Relaxed structures: ScB3N4

In ScB3N4 at 3 GPa, every N atom was replaced by P, As or Sb. Each began in the structure of ScB3N4, and the atoms and the lattice relaxed at 3 GPa within its symmetry.

ScB3P4 (Imm2), at 3 GPa, relaxed in rVV10:
{"group": "Imm2", "cell": {"a": 3.201, "b": 10.28, "c": 7.422}, "sites": [["B", "2a", 0, 0, 0.4797], ["B", "4d", 0, 0.3206, 0.7523], ["P", "2a", 0, 0, 0.723], ["P", "2b", 0, 0.5, 0.8454], ["P", "4d", 0, 0.2678, 0.3166], ["Sc", "2b", 0, 0.5, 0.4808]]}

ScB3As4 (Imm2), at 3 GPa, relaxed in rVV10:
{"group": "Imm2", "cell": {"a": 3.425, "b": 10.596, "c": 7.586}, "sites": [["As", "2a", 0, 0, 0.2591], ["As", "2b", 0, 0.5, 0.1466], ["As", "4d", 0, 0.2666, 0.682], ["B", "2a", 0, 0, 0.5111], ["B", "4d", 0, 0.3208, 0.2729], ["Sc", "2b", 0, 0.5, 0.5066]]}

ScB3Sb4 (Imm2), at 3 GPa, relaxed in rVV10:
{"group": "Imm2", "cell": {"a": 3.758, "b": 11.07, "c": 8.184}, "sites": [["B", "2a", 0, 0, 0.5014], ["B", "4d", 0, 0.3252, 0.3007], ["Sb", "2a", 0, 0, 0.2422], ["Sb", "2b", 0, 0.5, 0.1365], ["Sb", "4d", 0, 0.2611, 0.6828], ["Sc", "2b", 0, 0.5, 0.4862]]}
